Relaxed structures: Mg2ScTa

Biaxial strain was applied to Mg2ScTa in the (001) plane. Positive strain is tensile. Indices refer to the conventional cell of the ordered crystal (Pmm2). On the hexagonal axes of the simpler crystal in which Sc and Ta aren't told apart, (001) is of the type {10-10}. The atoms and the rest of the lattice relaxed, so that the only stress is the imposed one.

Mg2ScTa (Pmm2), +0.8% biaxial strain in the (001) plane, relaxed in PBEsol (VASP):
{"group": "Pmm2", "cell": {"a": 2.925, "b": 5.317, "c": 5.213}, "sites": [["Mg", "1b", 0, 0.5, 0.6818], ["Mg", "1d", 0.5, 0.5, 0.1647], ["Sc", "1c", 0.5, 0, 0.4952], ["Ta", "1a", 0, 0, 0.9916]]}

Mg2ScTa (Pmm2), +1.6% biaxial strain in the (001) plane, relaxed in PBEsol (VASP):
{"group": "Pmm2", "cell": {"a": 2.948, "b": 5.36, "c": 5.181}, "sites": [["Mg", "1b", 0, 0.5, 0.6793], ["Mg", "1d", 0.5, 0.5, 0.163], ["Sc", "1c", 0.5, 0, 0.4973], ["Ta", "1a", 0, 0, 0.9937]]}

Mg2ScTa (Pmm2), +2.4% biaxial strain in the (001) plane, relaxed in PBEsol (VASP):
{"group": "Pmm2", "cell": {"a": 2.971, "b": 5.402, "c": 5.154}, "sites": [["Mg", "1b", 0, 0.5, 0.6768], ["Mg", "1d", 0.5, 0.5, 0.1611], ["Sc", "1c", 0.5, 0, 0.4995], ["Ta", "1a", 0, 0, 0.9959]]}

Mg2ScTa (Pmm2), +2.4% biaxial strain in the (001) plane, other dimensions held, relaxed in PBEsol (VASP):
{"group": "Pmm2", "cell": {"a": 2.971, "b": 5.402, "c": 5.257}, "sites": [["Mg", "1b", 0, 0.5, 0.6814], ["Mg", "1d", 0.5, 0.5, 0.1629], ["Sc", "1c", 0.5, 0, 0.4972], ["Ta", "1a", 0, 0, 0.9919]]}
